Relaxed structures: Ca2MnWN4

One point defect at a time was put into Ca2MnWN4: N vacancy (site 2 of 3); Mn-on-Ca antisite; Ca-on-Mn antisite. The perfect cell has 32 atoms. Its lattice was held, and the atoms relaxed.

Ca2MnWN4 (Pmn21), spin-polarized, relaxed in HSE06:
{"group": "Pmn2_1", "cell": {"a": 7.097, "b": 6.342, "c": 5.498}, "sites": [["Ca", "4b", 0.2477, 0.181, 0.9973], ["Mn", "2a", 0, 0.338, 0.5094], ["N", "2a", 0, 0.3954, 0.8836], ["N", "2a", 0, 0.6344, 0.3507], ["N", "4b", 0.2242, 0.8094, 0.9402], ["W", "2a", 0, 0.663, 0.0179]]}

Ca2MnWN4 (Pmn21), spin-polarized, relaxed in PBEsol:
{"group": "Pmn2_1", "cell": {"a": 6.992, "b": 6.221, "c": 5.442}, "sites": [["Ca", "4b", 0.2488, 0.186, 0.9991], ["Mn", "2a", 0, 0.3228, 0.5075], ["N", "2a", 0, 0.395, 0.8643], ["N", "2a", 0, 0.6143, 0.3529], ["N", "4b", 0.232, 0.8098, 0.9482], ["W", "2a", 0, 0.6615, 0.0171]]}

Ca2MnWN4 (Pmn21), spin-polarized, relaxed in r2SCAN:
{"group": "Pmn2_1", "cell": {"a": 7.08, "b": 6.323, "c": 5.474}, "sites": [["Ca", "4b", 0.2481, 0.1821, 0.997], ["Mn", "2a", 0, 0.3319, 0.5082], ["N", "2a", 0, 0.3946, 0.8771], ["N", "2a", 0, 0.6271, 0.3526], ["N", "4b", 0.2269, 0.809, 0.9435], ["W", "2a", 0, 0.6616, 0.0177]]}

A neutral N vacancy (site 2 of 3) in Ca2MnWN4 (Pmn21), 32-atom cell, spin-polarized, relaxed in HSE06:
31
Lattice="0 6.3423 -5.4983 0 -6.3422 -5.4982 -7.0972 0.0001 -5.4983" pbc="T T T"
Ca -5.296 1.161 -13.834
N -5.506 1.18 -11.404
N -1.643 1.195 -11.114
Ca -1.706 -1.213 -11.02
Ca -5.32 -1.147 -11.008
Mn -3.611 2.137 -10.917
N -3.485 -3.869 -8.846
N -3.612 2.473 -8.846
N -5.08 -1.233 -8.602
N -1.92 -1.209 -8.539
N -5.177 5.133 -8.539
Ca -1.801 1.161 -8.336
Ca -5.405 1.123 -8.216
W -3.51 -2.157 -8.133
Mn 0 -2.144 -8.145
W -3.588 4.186 -8.133
N 0 3.732 -6.369
N -3.561 -2.327 -6.302
N -3.537 4.015 -6.302
N 0 -2.531 -6.048
N -1.592 1.18 -5.906
N -5.454 1.195 -5.616
W 0 -4.278 -5.529
Ca -5.391 -1.213 -5.521
Ca -1.777 -1.147 -5.509
W 0 2.111 -5.488
Mn -3.486 2.137 -5.419
N 0 2.426 -3.678
N -2.018 -1.233 -3.104
Mn 0 -1.728 -2.723
Ca -1.692 1.123 -2.717

A neutral N vacancy (site 2 of 3) in Ca2MnWN4 (Pmn21), 32-atom cell, spin-polarized, relaxed in PBEsol:
31
Lattice="0 6.2215 -5.4423 0 -6.2214 -5.4422 -6.9924 0 -5.4422" pbc="T T T"
N -5.116 -1.159 -13.817
Ca -5.256 1.192 -13.659
N -5.359 1.143 -11.186
N -1.679 1.14 -10.999
Ca -5.259 -1.189 -10.89
Ca -1.673 -1.245 -10.863
Mn -3.534 2 -10.804
N -3.466 -3.768 -8.868
N -3.527 2.453 -8.868
N -5.1 -1.171 -8.441
N -1.876 -1.159 -8.374
Ca -5.316 1.196 -8.158
Ca -1.736 1.192 -8.217
Mn 0 -1.933 -8.086
W -3.492 -2.099 -8.04
W -3.5 4.122 -8.04
N 0 3.607 -6.481
N 0 -2.543 -6.198
N -3.521 -2.413 -6.217
N -3.472 3.808 -6.217
N -1.633 1.143 -5.744
N -5.313 1.14 -5.556
W 0 -4.244 -5.496
Ca -5.32 -1.245 -5.42
Ca -1.734 -1.189 -5.448
Mn -3.458 2 -5.361
W 0 2.07 -5.435
N 0 2.605 -3.663
N -1.892 -1.171 -2.999
Mn 0 -1.655 -2.705
Ca -1.676 1.196 -2.716

A neutral N vacancy (site 2 of 3) in Ca2MnWN4 (Pmn21), 32-atom cell, spin-polarized, relaxed in r2SCAN:
31
Lattice="0 6.3229 -5.4739 0 -6.3228 -5.4739 -7.0804 0 -5.4739" pbc="T T T"
Ca -5.299 1.176 -13.773
N -5.473 1.175 -11.324
N -1.664 1.185 -11.061
Ca -5.317 -1.159 -10.951
Ca -1.704 -1.222 -10.972
Mn -3.597 2.091 -10.87
N -3.483 -3.854 -8.839
N -3.598 2.469 -8.839
N -5.103 -1.227 -8.524
N -1.909 -1.196 -8.483
N -5.172 5.126 -8.483
Ca -1.781 1.176 -8.299
Ca -5.391 1.143 -8.187
W -3.508 -2.15 -8.092
Mn 0 -2.085 -8.117
W -3.573 4.172 -8.092
N 0 3.716 -6.401
N -3.547 -2.366 -6.258
N -3.534 3.957 -6.258
N 0 -2.537 -6.083
N -1.607 1.175 -5.85
N -5.416 1.185 -5.587
W 0 -4.282 -5.531
Ca -5.377 -1.222 -5.498
Ca -1.763 -1.159 -5.477
W 0 2.114 -5.468
Mn -3.484 2.091 -5.396
N 0 2.487 -3.663
N -1.978 -1.227 -3.05
Mn 0 -1.688 -2.713
Ca -1.689 1.143 -2.713

A neutral Mn-on-Ca antisite in Ca2MnWN4 (Pmn21), 32-atom cell, spin-polarized, relaxed in HSE06:
32
Lattice="0 6.3423 -5.4983 0 -6.3422 -5.4982 -7.0972 0.0001 -5.4983" pbc="T T T"
Mn -7.059 -2.132 -13.662
Ca -5.289 1.09 -13.677
N -3.71 -2.181 -11.764
N -7.086 3.782 -11.657
N -6.956 -2.398 -11.54
N -5.52 1.061 -11.226
Ca -1.78 -1.128 -11.052
W -7.044 -4.163 -10.902
Mn -5.329 -1.14 -10.889
Mn -3.542 2.154 -10.912
N -7.044 -4.083 -9.064
N -3.559 -3.866 -8.889
N -3.548 2.516 -8.832
N -5.141 -1.251 -8.668
N -5.138 5.13 -8.717
N -1.942 -1.227 -8.6
Ca -5.309 1.1 -8.358
Ca -1.777 1.143 -8.263
W -3.541 -2.158 -8.187
W -3.605 4.232 -8.126
N -3.549 -2.327 -6.353
N -5.508 1.225 -5.914
N -1.561 -5.054 -5.842
N -1.623 1.225 -5.805
Ca -5.349 -1.133 -5.574
Ca -1.735 -1.145 -5.5
Mn -3.611 2.217 -5.468
W -0.009 2.099 -5.385
N -0.012 2.333 -3.565
N -1.982 -1.222 -3.024
Ca -1.792 1.149 -2.772
Mn -0.001 -2.188 -2.727

A neutral Mn-on-Ca antisite in Ca2MnWN4 (Pmn21), 32-atom cell, spin-polarized, relaxed in PBEsol:
32
Lattice="0 6.2215 -5.4423 0 -6.2214 -5.4422 -6.9924 0 -5.4422" pbc="T T T"
Mn -6.962 -2.026 -13.522
Ca -5.217 1.082 -13.518
N -3.7 -2.208 -11.591
N -6.987 3.714 -11.618
N -6.788 -2.282 -11.475
N -5.38 1.01 -11.055
Ca -1.768 -1.108 -10.927
W -6.916 -4.041 -10.799
Mn -5.203 -1.082 -10.784
Mn -3.505 2.012 -10.81
N -6.928 -3.903 -8.952
N -3.51 -3.831 -8.892
N -3.504 2.457 -8.837
N -5.125 -1.255 -8.596
N -5.122 5.027 -8.615
N -1.858 -1.214 -8.469
Ca -5.236 1.072 -8.277
Ca -1.741 1.147 -8.181
W -3.496 -2.143 -8.127
W -3.573 4.132 -8.029
N -3.513 -2.412 -6.292
N -5.362 1.213 -5.837
N -1.574 -4.926 -5.746
N -1.658 1.213 -5.709
Ca -5.261 -1.134 -5.513
Ca -1.719 -1.155 -5.448
Mn -3.551 2.132 -5.426
W -0.008 2.061 -5.329
N -0.009 2.382 -3.507
N -1.921 -1.218 -2.947
Mn -0.017 -2.079 -2.701
Ca -1.758 1.138 -2.729

A neutral Mn-on-Ca antisite in Ca2MnWN4 (Pmn21), 32-atom cell, spin-polarized, relaxed in r2SCAN:
32
Lattice="0 6.3229 -5.4739 0 -6.3228 -5.4739 -7.0804 0 -5.4739" pbc="T T T"
Mn -7.044 -2.094 -13.607
Ca -5.277 1.088 -13.616
N -3.72 -2.201 -11.691
N -7.072 3.774 -11.633
N -6.917 -2.367 -11.51
N -5.487 1.047 -11.155
Ca -1.782 -1.124 -11.004
W -7.02 -4.133 -10.856
Mn -3.536 2.11 -10.868
Mn -5.308 -1.125 -10.842
N -7.023 -4.029 -9.012
N -3.551 -3.868 -8.882
N -3.542 2.5 -8.822
N -5.148 5.109 -8.676
N -5.149 -1.259 -8.63
N -1.918 -1.229 -8.544
Ca -5.298 1.092 -8.325
W -3.534 -2.164 -8.156
Ca -1.769 1.145 -8.231
W -3.605 4.209 -8.086
N -3.544 -2.365 -6.318
N -5.472 1.228 -5.878
N -1.571 -5.029 -5.801
N -1.638 1.227 -5.763
Ca -5.335 -1.133 -5.556
Ca -1.732 -1.149 -5.48
Mn -3.598 2.187 -5.451
W -0.007 2.097 -5.361
N -0.01 2.362 -3.536
N -1.966 -1.226 -2.991
Ca -1.785 1.147 -2.76
Mn -0.008 -2.151 -2.717

A neutral Ca-on-Mn antisite in Ca2MnWN4 (Pmn21), 32-atom cell, spin-polarized, relaxed in HSE06:
32
Lattice="0 6.3423 -5.4983 0 -6.3422 -5.4982 -7.0972 0.0001 -5.4983" pbc="T T T"
Ca -5.262 1.098 -13.721
N -5.503 1.248 -11.321
Ca -5.281 -1.102 -11.1
Mn -3.536 2.157 -10.962
Ca -1.75 -1.15 -10.909
N 0 2.055 -9.071
N -3.578 -3.814 -8.917
N -3.519 2.528 -8.917
N -4.973 -1.095 -8.717
N -1.872 -1.252 -8.464
N -5.225 5.09 -8.464
Ca -5.275 1.182 -8.298
W -3.525 -2.123 -8.16
Ca -1.835 1.098 -8.223
W -3.573 4.219 -8.16
Mn 0 -2.207 -8.066
N -3.621 -2.307 -6.333
N -3.476 4.036 -6.333
N 0 3.867 -6.085
N -1.605 -5.16 -5.891
N 0 -2.499 -5.909
N -5.492 1.183 -5.891
N -1.595 1.248 -5.822
Ca -1.816 -1.102 -5.601
Mn -3.561 2.157 -5.464
W 0 -4.291 -5.396
Ca -5.347 -1.15 -5.41
W 0 2.164 -5.383
N 0 2.319 -3.544
N -2.124 -1.095 -3.219
Ca 0 -2.14 -2.875
Ca -1.822 1.182 -2.8

A neutral Ca-on-Mn antisite in Ca2MnWN4 (Pmn21), 32-atom cell, spin-polarized, relaxed in PBEsol:
32
Lattice="0 6.2215 -5.4423 0 -6.2214 -5.4422 -6.9924 0 -5.4422" pbc="T T T"
N -5.205 -1.242 -13.757
Ca -5.167 1.086 -13.567
N -5.372 1.236 -11.173
Ca -5.17 -1.092 -10.995
Mn -3.487 2.025 -10.874
Ca -1.738 -1.152 -10.761
N 0 2.037 -8.954
N -3.532 -3.741 -8.943
N -3.46 2.48 -8.943
N -4.899 -1.027 -8.634
N -1.787 -1.242 -8.314
Ca -5.195 1.206 -8.205
W -3.473 -2.095 -8.086
Ca -1.825 1.086 -8.125
W -3.52 4.127 -8.086
Mn 0 -2.126 -7.939
N -3.589 -2.38 -6.263
N -3.403 3.841 -6.263
N 0 3.828 -6.077
N 0 -2.424 -5.891
N -1.633 -5.065 -5.808
N -5.359 1.157 -5.808
N -1.62 1.236 -5.731
Ca -1.822 -1.092 -5.553
Mn -3.505 2.025 -5.432
W 0 -4.211 -5.342
Ca -5.255 -1.152 -5.319
W 0 2.142 -5.332
N 0 2.39 -3.49
N -2.093 -1.027 -3.191
Ca 0 -2.04 -2.868
Ca -1.797 1.206 -2.763

A neutral Ca-on-Mn antisite in Ca2MnWN4 (Pmn21), 32-atom cell, spin-polarized, relaxed in r2SCAN:
32
Lattice="0 6.3229 -5.4739 0 -6.3228 -5.4739 -7.0804 0 -5.4739" pbc="T T T"
N -5.234 -1.257 -13.876
Ca -5.241 1.093 -13.658
N -5.472 1.252 -11.253
Ca -5.258 -1.098 -11.056
Ca -1.75 -1.152 -10.854
Mn -3.527 2.113 -10.925
N 0 2.052 -9.017
N -3.575 -3.803 -8.919
N -3.506 2.519 -8.919
N -4.96 -1.075 -8.675
N -1.847 -1.257 -8.402
Ca -5.261 1.194 -8.265
Ca -1.84 1.093 -8.184
W -3.516 -2.124 -8.127
W -3.565 4.199 -8.127
Mn 0 -2.178 -8.015
N -3.618 -2.345 -6.297
N -3.463 3.978 -6.297
N 0 3.869 -6.081
N -1.621 -5.142 -5.856
N 0 -2.481 -5.886
N -5.46 1.18 -5.856
N -1.609 1.252 -5.779
Ca -1.822 -1.098 -5.582
Mn -3.553 2.113 -5.451
W 0 -4.278 -5.372
Ca -5.33 -1.152 -5.381
W 0 2.169 -5.361
N 0 2.36 -3.517
N -2.121 -1.075 -3.202
Ca 0 -2.113 -2.881
Ca -1.819 1.194 -2.792
